Hexagonal BaAlGaO3Cl2 from first principles

BaAlGaO3Cl2 was modelled from BaAlBO3F2 (P-62c) by replacing B by Ga, then replacing F by Cl.

Method
The geometry is from PBEsol (VASP, 520 eV cutoff) under symmetry constraints. Single-point runs followed with the hybrid PBE0@PBE (GPAW). Values from the machine-learned potential SevenNet-0 follow a separate relaxation.

Computing times, on virtual CPUs of a shared server
Method | k-points | One run
PBEsol (VASP) | 6×6×3 | not given
PBE0@PBE (GPAW) | 3×3×2 | 3.9 min on 4 CPUs
SevenNet-0 | n/a | under 1 s on 1 CPU
One run is the wall time to compute the 16-atom cell from scratch, at fixed geometry with those k-points, plus any analysis of its bands, orbitals and charges, which differs between methods.

A machine-learned potential finds that this structure, once disturbed, distorts and gains at least 56 meV per atom.

Structure
The crystal is hexagonal (P-62c). Its primitive cell in extended XYZ format, in Å:
16
Lattice="-2.7403 4.7463 0 -2.7403 -4.7463 0 0 0 10.1145" pbc="T T T"
Ga -2.74 1.582 7.586
Ga -2.74 -1.582 2.529
O -4.498 1.629 2.529
O -1.821 -3.081 7.586
O -1.821 3.081 2.529
O -4.498 -1.629 7.586
O -1.902 -0.036 7.586
O -1.902 0.036 2.529
Cl -2.74 -1.582 5.094
Cl -2.74 1.582 5.02
Cl -2.74 1.582 0.037
Cl -2.74 -1.582 10.077
Al -2.74 -1.582 7.586
Al -2.74 1.582 2.529
Ba 0 0 5.057
Ba 0 0 0

Stability
At 0 K, SevenNet-0 finds it unstable, with imaginary vibration at the zone centre (down to 147i cm⁻¹).

Properties
Property | Method and value
Band gap (eV) | PBEsol gives 3.17, PBE0@PBE gives 5.55
Formation energy (eV/atom) | PBEsol gives −2.338, SevenNet-0 gives −2.296
Volume per atom (Å³) | PBEsol gives 16.44, SevenNet-0 gives 17.68
Bulk modulus (GPa) | SevenNet-0 gives 43
Harmonic-mean electron mass (m_e) | PBEsol gives 0.355
Harmonic-mean hole mass (m_e) | PBEsol gives 0.88

In PBEsol the gap is direct; the valence edge is mainly O p and Cl p.